Monoclinic Cu2Sc2S3Se from first principles

This crystal was derived from Cu2Ga2S3Se (C2; itself made from CuGaS2 by substitution) by replacing Ga by Sc.

GPAW relaxed the cell in PBEsol, with GPAW's PBE PAW data sets, plane waves to 550 eV, Gaussian smearing of 0.02 eV. A copy was also relaxed with the machine-learned potential PET-OMat-S.

Computing times, on virtual CPUs of a shared server
Method | k-points | One run
PBEsol (GPAW) | 6×6×5 | 6.3 min on 8 CPUs
PET-OMat-S | n/a | under 1 s on 1 CPU
One run is the wall time to compute the 8-atom cell from scratch, at fixed geometry with those k-points, plus any analysis of its bands, orbitals and charges, which differs between methods.

The formation energy's elemental references include the S8 molecule.

Band gap (eV): PBEsol gives 1.10
Formation energy (eV/atom): PBEsol gives −1.123, PET-OMat-S gives −1.112
Volume per atom (Å³): PBEsol gives 21.09, PET-OMat-S gives 21.93
Bulk modulus (GPa): PET-OMat-S gives 67

In PBEsol the gap is indirect; the conduction edge is mainly Sc d.

At 0 K, PET-OMat-S finds no imaginary vibration in a supercell of 64 atoms.

The crystal is monoclinic (C2). Its primitive cell in POSCAR format:
Cu2Sc2S3Se
1.0
6.347 -2.7577 0.1459
6.347 2.7577 0.1459
-2.4625 0 4.7628
S Cu Sc Se
3 2 2 1
Direct
0.9001 0.0999 0.5
0.1207 0.3811 0.2286
0.6189 0.8793 0.7714
0.9824 0.7556 0.1281
0.2444 0.0176 0.8719
0.7687 0.4895 0.3915
0.5105 0.2313 0.6085
0.3543 0.6457 0

Sc has 3 S at 2.43 to 2.44 and 1 Se at 2.56 Å; Cu has 3 S at 2.28 to 2.29 and 1 Se at 2.45 Å.